Computed properties of ZnMn3Te4 (R3m)

This crystal was derived from MgCd3Te4 (R3m; itself made from CdTe by substitution) by replacing Mg by Zn, then replacing Cd by Mn.

How was it computed?
r2SCAN: meta-GGA DFT (our DFT code), gave the structure
HSE06: hybrid DFT (our DFT code), relaxed for itself

Computing times, on virtual CPUs of a shared AMD EPYC server
Method | k-points | One run
r2SCAN (our DFT code) | 6×6×6 | 94 s on 2 CPUs
r2SCAN+rVV10 (VASP) | 6×6×6 | not given
HSE12s (VASP) | 3×3×3 | not given
HSE06 (our DFT code) | 4×4×4 | 90 s on 6 CPUs
One run is the wall time to compute the 8-atom cell from scratch, at fixed geometry with those k-points, plus any analysis of its bands, orbitals and charges, which differs between methods. Semilocal runs correct the energies, forces and stresses of HSE06 (our DFT code) for a coarse k-mesh, and a single run's time leaves them out.

Spin-orbit coupling is left out of the properties listed below, though the crystal holds Te. The formation energy's elemental references include antiferromagnetic fcc Mn. The HSE06 k-mesh is coarse, which can put its gap about 0.1 eV off. Bulk ZnMn3Te4 was computed with parallel spins. At its relaxed geometry under PBEsol, the lower of two antiparallel starts ends about 185 meV per magnetic atom lower, so the moment, gap and stability given are not the ground state's.

What does the calculation predict?
Property | r2SCAN | HSE06
Band gap (eV) | 0.77 | 1.55
Formation energy (eV/atom) | −0.557 | −0.682
Spin moment per atom (μB) | 1.88 | 1.88
Volume per atom (Å³) | 31.41 | 31.99

In r2SCAN the valence edge is mainly Te p; the conduction edge is mainly Mn d and Mn p. PBEsol in our DFT code disagrees on the formation energy, giving 0.021 eV/atom. OptPBE-vdW in the program VASP disagrees on the formation energy, giving −0.143 eV/atom.

What is known of its stability?
At 0 K, r2SCAN finds no imaginary vibration at the zone centre.

Where are the atoms?
The crystal is trigonal (R3m). Its primitive cell in JSON:
{"lattice_angstrom": [[-2.2274, 3.858, 0.0], [2.2274, 3.858, 0.0], [-2.2274, -1.286, -14.6191]], "species": ["Zn", "Mn", "Mn", "Mn", "Te", "Te", "Te", "Te"], "fractional": [[0.7501, 0.4998, 0.7497], [0.0013, 0.9974, 0.9961], [0.2497, 0.5005, 0.2508], [0.4983, 0.0035, 0.5052], [0.9385, 0.123, 0.1845], [0.1869, 0.6262, 0.4394], [0.4357, 0.1287, 0.693], [0.6895, 0.6209, 0.9314]]}